Computed properties of SnGePb (P3m1)

This crystal was built from SnGeSi (P3m1; itself made from Si by substitution) by replacing Si by Pb.

The geometry is from PBEsol (our DFT code, 420 eV cutoff) under symmetry constraints. Values from the machine-learned potential PET-OMat-S and r2SCAN (our DFT code) follow a separate relaxation.

Computing times, on virtual CPUs of a shared AMD EPYC server
Method | k-points | One run
PBEsol (our DFT code) | 9×9×2 | 79 s on 1 CPU
r2SCAN (our DFT code) | 9×9×2 | 86 s on 1 CPU
HSE06 (VASP) | 5×5×1 | not given
HISS+SOC (our DFT code) | 5×5×1 | 3.4 min on 8 CPUs
PET-OMat-S | n/a | under 1 s on 1 CPU
One run is the wall time to compute the 12-atom cell from scratch, at fixed geometry with those k-points, plus any analysis of its bands, orbitals and charges, which differs between methods.

A machine-learned potential finds that this structure, once disturbed, distorts and gains at least 63 meV per atom. The density of states is a broadened average over interpolated bands, and can be 20% or more from the value at the Fermi level itself.

The crystal is trigonal (P3m1). Its primitive cell in extended XYZ format, in Å:
12
Lattice="4.4529 0 0 -2.2265 3.8563 0 0 0 22.6447" pbc="T T T"
Pb 0 2.571 8.068
Pb 2.226 1.285 14.537
Pb 0 2.571 15.936
Pb 2.226 1.285 21.976
Ge 2.226 1.285 4.211
Ge 0 2.571 10.804
Ge 2.226 1.285 19.224
Ge 0 2.571 18.692
Sn 0 2.571 0.552
Sn 0 2.571 3.384
Sn 2.226 1.285 6.862
Sn 2.226 1.285 11.623

Property | PBEsol | PET-OMat-S | r2SCAN
Formation energy (eV/atom) | 0.238 | 0.200 | 0.210
Volume per atom (Å³) | 32.40 | 34.36 | 32.88
Bulk modulus (GPa) | n/a | 34 | 42
Density of states within 0.4 eV of E_F (states/eV per atom) | 0.33 | n/a | 0.25
Shear modulus (GPa) | n/a | 10 | 18
Debye temperature from elasticity (K) | n/a | 132 | 170

It has no band gap in PBEsol.

At 0 K, PBEsol finds a vibration that is very soft or unstable, though local-orbital LDA in the program CP2K finds no imaginary vibration at the zone centre. In PBEsol it is unstable against its elements.